Crystal record: MgCu4Te2Se3 (P1)

This crystal was derived from MgZn4O5 (I-4; itself made from ZnO by substitution) by replacing O by Se, then replacing 40% of the Se by Te in an ordered pattern, then replacing Zn by Cu.

We optimised the atoms and lattice with plane-wave PBEsol in our DFT code. We then ran the hybrid HSE06 (our DFT code) on the result. For comparison we relaxed it with the machine-learned potential PET-OMat-S.

Computing times, on virtual CPUs of a shared AMD EPYC server
Method | k-points | One run
PBEsol (our DFT code) | 7×7×5 | 2.6 min on 2 CPUs
r2SCAN (GPAW) | 7×7×5 | not given
HSE06 (our DFT code) | 7×7×5 | 2.2 min on 12 CPUs
PET-OMat-S | n/a | under 1 s on 1 CPU
PBEsol+DMFT (w2dynamics) | 8×6×6 | not given
One run is the wall time to compute the 10-atom cell from scratch, at fixed geometry with those k-points, plus any analysis of its bands, orbitals and charges, which differs between methods. DMFT's k-points and times are for primitive cells, which can have fewer atoms, and one run covers its bands and all the iterations of its loop.

HSE06 tends to make a metal's bands too wide and its moments too large, so a GGA is often nearer to measurement. The density of states is a broadened average over interpolated bands, and can be 20% or more from the value at the Fermi level itself.

Property | PBEsol | HSE06 | PET-OMat-S
Formation energy (eV/atom) | −0.206 | n/a | −0.244
Volume per atom (Å³) | 22.71 | n/a | 23.80
Bulk modulus (GPa) | n/a | n/a | 56
Density of states at E_F (states/eV per atom) | 0.67 | 0.51 | n/a

It has no band gap in PBEsol, and the states at the Fermi level are mainly Se p, Te p and Cu d. It has none in HSE06 either. Dynamical mean-field theory (PBEsol+DMFT in w2dynamics; U = 9.4 eV and J = 0.98 eV on Cu d; a static U of 3 eV on Se p and 2 eV on Te p) describes the paramagnet at 600 K. Such results depend on U and J, and some true Mott insulators stay metals. The paramagnet is a Fermi liquid. It has a mass enhancement of 1.0 and no large unscreened d moment.

At 0 K, PET-OMat-S finds no imaginary vibration in a supercell of 80 atoms.

data_MgCu4Te2Se3
_symmetry_space_group_name_H-M 'P1'
_symmetry_Int_Tables_number 1
_cell_length_a 5.58
_cell_length_b 6.845
_cell_length_c 7.008
_cell_angle_alpha 82.91
_cell_angle_beta 67.18
_cell_angle_gamma 67.09
loop_
_atom_site_label
_atom_site_fract_x
_atom_site_fract_y
_atom_site_fract_z
Se1 0.4368 0.891 0.6764
Te1 0.0178 0.102 0.3204
Se2 0.6684 0.3352 0.8873
Se3 0.2499 0.4946 0.5027
Te2 0.8804 0.6802 0.1061
Mg1 0.5111 0.02 0.9685
Cu1 0.3166 0.5911 0.7831
Cu2 0.8975 0.7799 0.4324
Cu3 0.1087 0.2054 0.6143
Cu4 0.6627 0.4006 0.2087